Relaxed structures: LiTaO3

Films of LiTaO3 with (11-20) faces were cut to different thicknesses. Each has the bulk's composition, and bare surfaces. The in-plane lattice was held at the bulk's, and all atoms relaxed.

The (11-20) surface of LiTaO3 (R3c), 7.8 Å film, relaxed in PBE:
30
Lattice="7.5811 0 0 -0.4705 5.5044 0 0 0 20.2277" pbc="T T F"
O 6.797 1.675 6.149
O 1.817 2.48 6.914
O 3.55 4.679 6.92
Li 5.493 0.474 7.079
Li 2.183 0.193 7.391
Ta -0.063 2.699 7.436
Ta 3.495 3.083 7.807
O 5.341 2.67 8.014
O -0.053 4.6 8.101
O 3.17 1.098 8.792
O 0.215 1.697 9.005
O 5.529 0.015 9.514
O 2.86 3.701 9.477
Li 5.691 2.167 9.943
Ta 7.055 5.478 9.971
Li 1.901 2.167 10.285
Ta 3.264 5.478 10.257
O 1.738 0.015 10.714
O 6.65 3.701 10.751
O 4.006 1.697 11.223
O 6.961 1.098 11.436
O 3.737 4.6 12.126
O 1.55 2.67 12.214
Ta 7.285 3.083 12.421
Li 5.973 0.193 12.837
Ta 3.728 2.699 12.792
Li 1.703 0.474 13.149
O 5.608 2.48 13.314
O -0.241 4.679 13.308
O 3.007 1.675 14.078
